Relaxed structures: HgZnSeTe

One point defect at a time was put into HgZnSeTe: Hg-on-Se antisite; Te-on-Se antisite; Te interstitial. The perfect cell has 28 atoms. Its lattice was held, and the atoms relaxed.

A neutral Hg-on-Se antisite in HgZnSeTe (R3m), 28-atom cell, relaxed in PBEsol (VASP):
{"group": "R3", "cell": {"a": 11.431, "c": 21.047}, "sites": [["Hg", "3a", 0, 0, 0.5013], ["Hg", "3a", 0, 0, 0.8855], ["Hg", "9b", 0.0495, 0.239, 0.1707], ["Hg", "9b", 0.1368, 0.7174, 0.5017], ["Se", "9b", 0.0443, 0.2352, 0.5468], ["Se", "9b", 0.1453, 0.7154, 0.8797], ["Te", "3a", 0, 0, 0.3692], ["Te", "9b", 0.0494, 0.2427, 0.0364], ["Te", "9b", 0.1446, 0.7157, 0.3683], ["Zn", "3a", 0, 0, 0.0151], ["Zn", "9b", 0.0491, 0.2373, 0.6615], ["Zn", "9b", 0.1419, 0.7113, 0.9945]]}

A neutral Te-on-Se antisite in HgZnSeTe (R3m), 28-atom cell, relaxed in PBEsol (VASP):
{"group": "R3", "cell": {"a": 11.431, "c": 21.047}, "sites": [["Hg", "3a", 0, 0, 0.5013], ["Hg", "9b", 0.0441, 0.2396, 0.1703], ["Hg", "9b", 0.135, 0.7159, 0.5009], ["Se", "9b", 0.0469, 0.2354, 0.548], ["Se", "9b", 0.143, 0.7108, 0.8802], ["Te", "3a", 0, 0, 0.3693], ["Te", "3a", 0, 0, 0.881], ["Te", "9b", 0.0481, 0.2406, 0.038], ["Te", "9b", 0.1418, 0.7152, 0.3689], ["Zn", "3a", 0, 0, 0.004], ["Zn", "9b", 0.0484, 0.2381, 0.6633], ["Zn", "9b", 0.1436, 0.7149, 0.9952]]}

A neutral Te interstitial in HgZnSeTe (R3m), 28-atom cell, relaxed in PBEsol (VASP):
29
Lattice="-2.1603 6.2361 -7.0157 -4.3205 -4.9889 -7.0157 -6.4808 1.2472 7.0157" pbc="T T T"
Se -7.025 1.275 -11.593
Te -6.569 3.658 -7.657
Te -8.821 -0.12 -7.644
Te -4.486 -0.179 -7.201
Zn -2.37 6.108 -6.992
Zn -8.772 2.399 -6.941
Zn -6.728 -1.422 -6.76
Zn -4.444 2.396 -6.765
Se -8.022 2.64 -4.658
Se -4.186 2.664 -4.367
Se -6.553 -1.414 -4.329
Hg -11.755 0.779 -4.17
Hg -5.993 1.01 -3.543
Hg -8.434 5.039 -3.531
Hg -4.296 -2.678 -3.382
Hg -2.327 0.983 -3.442
Hg -4.87 5.067 -3.366
Hg -8.826 -1.149 -3.018
Te -9.55 1.621 -2.696
Te -6.567 1.039 -0.751
Te -8.784 4.841 -0.758
Te -2.361 1.143 -0.707
Te -8.804 -2.613 -0.635
Zn -6.659 3.523 0.036
Zn -8.697 -0.175 0.333
Zn -4.453 -0.1 0.315
Se -6.669 3.356 2.455
Se -8.637 -0.225 2.723
Se -4.446 0.445 2.653
